Relaxed structures: Au2Al3

In Au2Al3, every Au atom was replaced by Zn, Ag, Cd or Hg. Each began in the structure of Au2Al3, and the atoms and the lattice relaxed within its symmetry.

Au2Al3 (P-3m1), unstable to distortion according to a learned potential, relaxed in PBEsol (GPAW):
{"group": "P-3m1", "cell": {"a": 4.285, "c": 5.559}, "sites": [["Al", "1a", 0, 0, 0], ["Al", "2d", "1/3", "2/3", 0.6637], ["Au", "2d", "1/3", "2/3", 0.2043]]}

Au2Al3 (P-3m1), unstable to distortion according to a learned potential, relaxed in r2SCAN+D3(BJ)+SOC (our DFT code):
{"group": "P-3m1", "cell": {"a": 4.257, "c": 5.499}, "sites": [["Al", "1a", 0, 0, 0], ["Al", "2d", "1/3", "2/3", 0.664], ["Au", "2d", "1/3", "2/3", 0.2054]]}

Au2Al3 (P-3m1), unstable to distortion according to a learned potential, relaxed in rMS-RPBEl (VASP):
{"group": "P-3m1", "cell": {"a": 4.302, "c": 5.545}, "sites": [["Al", "1a", 0, 0, 0], ["Al", "2d", "1/3", "2/3", 0.6648], ["Au", "2d", "1/3", "2/3", 0.2032]]}

Au2Al3 (P-3m1), unstable to distortion according to a learned potential, relaxed in HSE06 (our DFT code):
{"group": "P-3m1", "cell": {"a": 4.308, "c": 5.489}, "sites": [["Al", "1a", 0, 0, 0], ["Al", "2d", "1/3", "2/3", 0.6627], ["Au", "2d", "1/3", "2/3", 0.2009]]}

Zn2Al3 (P-3m1), unstable to distortion according to a learned potential, relaxed in r2SCAN (our DFT code):
{"group": "P-3m1", "cell": {"a": 4.158, "c": 5.761}, "sites": [["Al", "1a", 0, 0, 0], ["Al", "2d", "1/3", "2/3", 0.6498], ["Zn", "2d", "1/3", "2/3", 0.1964]]}

Zn2Al3 (P-3m1), unstable to distortion according to a learned potential, relaxed in PBEsol (GPAW):
{"group": "P-3m1", "cell": {"a": 4.159, "c": 5.76}, "sites": [["Al", "1a", 0, 0, 0], ["Al", "2d", "1/3", "2/3", 0.6478], ["Zn", "2d", "1/3", "2/3", 0.1926]]}

Zn2Al3 (P-3m1), unstable to distortion according to a learned potential, relaxed in r2SCAN+D3(BJ)+SOC (our DFT code):
{"group": "P-3m1", "cell": {"a": 4.129, "c": 5.721}, "sites": [["Al", "1a", 0, 0, 0], ["Al", "2d", "1/3", "2/3", 0.6489], ["Zn", "2d", "1/3", "2/3", 0.1951]]}

Zn2Al3 (P-3m1), unstable to distortion according to a learned potential, relaxed in rMS-RPBEl (VASP):
{"group": "P-3m1", "cell": {"a": 4.193, "c": 5.78}, "sites": [["Al", "1a", 0, 0, 0], ["Al", "2d", "1/3", "2/3", 0.6489], ["Zn", "2d", "1/3", "2/3", 0.1935]]}

Zn2Al3 (P-3m1), unstable to distortion according to a learned potential, relaxed in HSE06 (our DFT code):
{"group": "P-3m1", "cell": {"a": 4.23, "c": 5.743}, "sites": [["Al", "1a", 0, 0, 0], ["Al", "2d", "1/3", "2/3", 0.648], ["Zn", "2d", "1/3", "2/3", 0.1909]]}

Ag2Al3 (P-3m1), unstable to distortion according to a learned potential, relaxed in r2SCAN (our DFT code):
{"group": "P-3m1", "cell": {"a": 4.355, "c": 5.368}, "sites": [["Ag", "2d", "1/3", "2/3", 0.1726], ["Al", "1a", 0, 0, 0], ["Al", "2d", "1/3", "2/3", 0.6495]]}

Ag2Al3 (P-3m1), unstable to distortion according to a learned potential, relaxed in PBEsol (GPAW):
{"group": "P-3m1", "cell": {"a": 4.344, "c": 5.36}, "sites": [["Ag", "2d", "1/3", "2/3", 0.1705], ["Al", "1a", 0, 0, 0], ["Al", "2d", "1/3", "2/3", 0.6483]]}

Ag2Al3 (P-3m1), unstable to distortion according to a learned potential, relaxed in r2SCAN+D3(BJ)+SOC (our DFT code):
{"group": "P-3m1", "cell": {"a": 4.327, "c": 5.332}, "sites": [["Ag", "2d", "1/3", "2/3", 0.1724], ["Al", "1a", 0, 0, 0], ["Al", "2d", "1/3", "2/3", 0.6494]]}

Ag2Al3 (P-3m1), unstable to distortion according to a learned potential, relaxed in rMS-RPBEl (VASP):
{"group": "P-3m1", "cell": {"a": 4.37, "c": 5.383}, "sites": [["Ag", "2d", "1/3", "2/3", 0.1702], ["Al", "1a", 0, 0, 0], ["Al", "2d", "1/3", "2/3", 0.6485]]}

Ag2Al3 (P-3m1), unstable to distortion according to a learned potential, relaxed in HSE06 (our DFT code):
{"group": "P-3m1", "cell": {"a": 4.375, "c": 5.385}, "sites": [["Ag", "2d", "1/3", "2/3", 0.169], ["Al", "1a", 0, 0, 0], ["Al", "2d", "1/3", "2/3", 0.6464]]}

Cd2Al3 (P-3m1), unstable to distortion according to a learned potential, relaxed in PBEsol (GPAW):
{"group": "P-3m1", "cell": {"a": 4.385, "c": 6.259}, "sites": [["Al", "1a", 0, 0, 0], ["Al", "2d", "1/3", "2/3", 0.6299], ["Cd", "2d", "1/3", "2/3", 0.189]]}

Cd2Al3 (P-3m1), unstable to distortion according to a learned potential, relaxed in r2SCAN+D3(BJ)+SOC (our DFT code):
{"group": "P-3m1", "cell": {"a": 4.376, "c": 6.272}, "sites": [["Al", "1a", 0, 0, 0], ["Al", "2d", "1/3", "2/3", 0.6268], ["Cd", "2d", "1/3", "2/3", 0.1895]]}

Cd2Al3 (P-3m1), unstable to distortion according to a learned potential, relaxed in rMS-RPBEl (VASP):
{"group": "P-3m1", "cell": {"a": 4.426, "c": 6.293}, "sites": [["Al", "1a", 0, 0, 0], ["Al", "2d", "1/3", "2/3", 0.6303], ["Cd", "2d", "1/3", "2/3", 0.1886]]}

Cd2Al3 (P-3m1), unstable to distortion according to a learned potential, relaxed in HSE06 (our DFT code):
{"group": "P-3m1", "cell": {"a": 4.387, "c": 6.533}, "sites": [["Al", "1a", 0, 0, 0], ["Al", "2d", "1/3", "2/3", 0.6146], ["Cd", "2d", "1/3", "2/3", 0.1857]]}

Hg2Al3 (P-3m1), unstable to distortion according to a learned potential, relaxed in PBEsol (GPAW):
{"group": "P-3m1", "cell": {"a": 4.319, "c": 6.448}, "sites": [["Al", "1a", 0, 0, 0], ["Al", "2d", "1/3", "2/3", 0.6369], ["Hg", "2d", "1/3", "2/3", 0.2063]]}

Hg2Al3 (P-3m1), unstable to distortion according to a learned potential, relaxed in r2SCAN+D3(BJ)+SOC (our DFT code):
{"group": "P-3m1", "cell": {"a": 4.273, "c": 6.386}, "sites": [["Al", "1a", 0, 0, 0], ["Al", "2d", "1/3", "2/3", 0.6405], ["Hg", "2d", "1/3", "2/3", 0.2136]]}

Hg2Al3 (P-3m1), unstable to distortion according to a learned potential, relaxed in rMS-RPBEl (VASP):
{"group": "P-3m1", "cell": {"a": 4.352, "c": 6.395}, "sites": [["Al", "1a", 0, 0, 0], ["Al", "2d", "1/3", "2/3", 0.6445], ["Hg", "2d", "1/3", "2/3", 0.2106]]}

Hg2Al3 (P-3m1), unstable to distortion according to a learned potential, relaxed in HSE06 (our DFT code):
{"group": "P-3m1", "cell": {"a": 4.337, "c": 6.494}, "sites": [["Al", "1a", 0, 0, 0], ["Al", "2d", "1/3", "2/3", 0.6365], ["Hg", "2d", "1/3", "2/3", 0.2066]]}

Zn2Al3 (P-3m1), held on the lattice of Au2Al3, relaxed in r2SCAN (our DFT code):
{"group": "P-3m1", "cell": {"a": 4.29, "c": 5.546}, "sites": [["Al", "1a", 0, 0, 0], ["Al", "2d", "1/3", "2/3", 0.6591], ["Zn", "2d", "1/3", "2/3", 0.1927]]}

Zn2Al3 (P-3m1), held on the lattice of Au2Al3, relaxed in PBEsol (GPAW):
{"group": "P-3m1", "cell": {"a": 4.285, "c": 5.559}, "sites": [["Al", "1a", 0, 0, 0], ["Al", "2d", "1/3", "2/3", 0.6561], ["Zn", "2d", "1/3", "2/3", 0.1893]]}

Zn2Al3 (P-3m1), held on the lattice of Au2Al3, relaxed in r2SCAN+D3(BJ)+SOC (our DFT code):
{"group": "P-3m1", "cell": {"a": 4.257, "c": 5.499}, "sites": [["Al", "1a", 0, 0, 0], ["Al", "2d", "1/3", "2/3", 0.6575], ["Zn", "2d", "1/3", "2/3", 0.1907]]}

Zn2Al3 (P-3m1), held on the lattice of Au2Al3, relaxed in rMS-RPBEl (VASP):
{"group": "P-3m1", "cell": {"a": 4.303, "c": 5.543}, "sites": [["Al", "1a", 0, 0, 0], ["Al", "2d", "1/3", "2/3", 0.6495], ["Zn", "2d", "1/3", "2/3", 0.1763]]}

Zn2Al3 (P-3m1), held on the lattice of Au2Al3, relaxed in HSE06 (our DFT code):
{"group": "P-3m1", "cell": {"a": 4.308, "c": 5.488}, "sites": [["Al", "1a", 0, 0, 0], ["Al", "2d", "1/3", "2/3", 0.6532], ["Zn", "2d", "1/3", "2/3", 0.1853]]}
